Sc4IrAg2Zn (R-3m)

Sc4IrAg2Zn was built from Sc4IrCu2Zn (R-3m) by replacing Cu by Ag.

The geometry is from r2SCAN (500 eV cutoff) under symmetry constraints. Values from the hybrid HSE06, PBEsol and the machine-learned potential PET-OMAD-S follow a separate relaxation.

Computing times, on virtual CPUs of a shared AMD EPYC server
Method | k-points | One run
r2SCAN | 10×10×10 | 1.8 min on 1 CPU
PBEsol | 10×10×10 | 68 s on 1 CPU
HSE06 | 8×8×8 | 48 s on 12 CPUs
PET-OMAD-S | n/a | under 1 s on 1 CPU
One run is the wall time to compute the 8-atom cell from scratch, at fixed geometry with those k-points, plus any analysis of its bands, orbitals and charges, which differs between methods.

HSE06 tends to make a metal's bands too wide and its moments too large, so a GGA is often nearer to measurement. The density of states is a broadened average over interpolated bands, and can be 20% or more from the value at the Fermi level itself.

The crystal is trigonal (R-3m). Its primitive cell in POSCAR format:
Sc4IrAg2Zn
1.0
-4.7274 0 0
2.3637 -4.094 0
2.3637 1.3647 7.7149
Sc Ag Zn Ir
4 2 1 1
Direct
0.239 0.1195 0.3584
0.761 0.8805 0.6416
0.7412 0.3706 0.1118
0.2588 0.6294 0.8882
0.4903 0.2451 0.7354
0.5097 0.7549 0.2646
0 0.5 0.5
0 0 0

Property | r2SCAN | HSE06 | PBEsol | PET-OMAD-S
Formation energy (eV/atom) | −0.549 | −0.559 | −0.515 | −0.530
Volume per atom (Å³) | 18.66 | 18.88 | 18.18 | 18.07
Bulk modulus (GPa) | n/a | n/a | n/a | 101
Density of states at E_F (states/eV per atom) | 0.64 | 0.54 | 0.71 | n/a

It has no band gap in r2SCAN, and the states at the Fermi level are mainly Sc d. It has none in HSE06 either.

At 0 K, PET-OMAD-S finds no imaginary vibration in a supercell of 64 atoms.